Relaxed structures: TiTaSi4

The amount of Zr in TiTaSi4 was varied, by putting it in place of one Ta atom in cells of 36 and 24 atoms. In each cell the atoms and the lattice relaxed.

Zr substituting for Ta in TiTaSi4 (F222), 16.7% Zr, relaxed in PBEsol (VASP):
{"group": "C222", "cell": {"a": 8.587, "b": 14.42, "c": 8.267}, "sites": [["Si", "4i", 0, 0, 0.3416], ["Si", "4j", 0, 0.5, 0.1623], ["Si", "4k", 0.25, 0.25, 0.5951], ["Si", "4k", 0.25, 0.25, 0.9066], ["Si", "8l", 0.0001, 0.1681, 0.1634], ["Si", "8l", 0.0006, 0.3337, 0.6625], ["Si", "8l", 0.2471, 0.416, 0.0935], ["Si", "8l", 0.2496, 0.0834, 0.407], ["Ta", "2c", 0, 0.5, 0.5], ["Ta", "4g", 0, 0.3332, 0], ["Ta", "4h", 0, 0.1672, 0.5], ["Ti", "4k", 0.25, 0.25, 0.2523], ["Ti", "8l", 0.25, 0.4164, 0.75], ["Zr", "2a", 0, 0, 0]]}

Zr substituting for Ta in TiTaSi4 (F222), 25% Zr, relaxed in PBEsol (VASP):
{"group": "I222", "cell": {"a": 8.276, "b": 8.604, "c": 9.636}, "sites": [["Si", "4e", 0.1629, 0, 0], ["Si", "4f", 0.1584, 0, 0.5], ["Si", "8k", 0.0929, 0.25, 0.3751], ["Si", "8k", 0.0935, 0.2469, 0.8738], ["Si", "8k", 0.1638, 0.4989, 0.7475], ["Ta", "2b", 0, 0.5, 0.5], ["Ta", "4i", 0, 0, 0.2506], ["Ti", "8k", 0.2488, 0.2509, 0.1251], ["Zr", "2d", 0, 0.5, 0]]}
